Crystal record: Nb5As2P3 (P-6m2)

Nb5As2P3 was derived from Ta5As2P3 (P-6m2; itself made from TaP by substitution) by replacing Ta by Nb.

Method
We optimised the atoms and lattice with plane-wave r2SCAN, keeping the symmetry. For comparison we relaxed it with the hybrid HSE06, PBEsol and the machine-learned potential PET-OMat-S.

Computing times, on virtual CPUs of a shared AMD EPYC server
Method | k-points | One run
r2SCAN | 11×11×2 | 72 s on 1 CPU
PBEsol | 11×11×2 | 41 s on 1 CPU
r2SCAN+SOC | 11×11×2 | 2.1 min on 2 CPUs
HSE06 | 10×10×2 | 1.7 min on 6 CPUs
PET-OMat-S | n/a | under 1 s on 1 CPU
One run is the wall time to compute the 10-atom cell from scratch, at fixed geometry with those k-points, plus any analysis of its bands, orbitals and charges, which differs between methods.

The formation energy's elemental references include orthorhombic P. HSE06 tends to make a metal's bands too wide and its moments too large, so a GGA is often nearer to measurement. The density of states is a broadened average over interpolated bands, and can be 20% or more from the value at the Fermi level itself.

Properties
Formation energy (eV/atom): r2SCAN gives −0.976, HSE06 gives −1.050, PBEsol gives −0.958, PET-OMat-S gives −0.860
Volume per atom (Å³): r2SCAN gives 16.63, HSE06 gives 16.30, PBEsol gives 16.19, PET-OMat-S gives 16.82
Bulk modulus (GPa): PBEsol gives 189, PET-OMat-S gives 175
Density of states at E_F (states/eV per atom): r2SCAN gives 0.21, HSE06 gives 0.14, PBEsol gives 0.24
Shear modulus (GPa): PBEsol gives 116, PET-OMat-S gives 108
Debye temperature from elasticity (K): PBEsol gives 522, PET-OMat-S gives 507
Highest phonon at Γ (cm⁻¹): PBEsol gives 390, PET-OMat-S gives 388

It has no band gap in r2SCAN, and the states at the Fermi level are mainly Nb d. It has none in HSE06 either.

Stability
At 0 K, r2SCAN finds no imaginary vibration in a supercell of 500 atoms.

Structure
Hexagonal, P-6m2 (No. 187), with a = 3.369 Å, c = 16.922 Å
P 2g (0, 0, 0.0978), 1b (0, 0, 1/2)
As 2g (0, 0, 0.2988)
Nb 1e (2/3, 1/3, 0), 2i (2/3, 1/3, 0.1944), 2i (2/3, 1/3, 0.4032)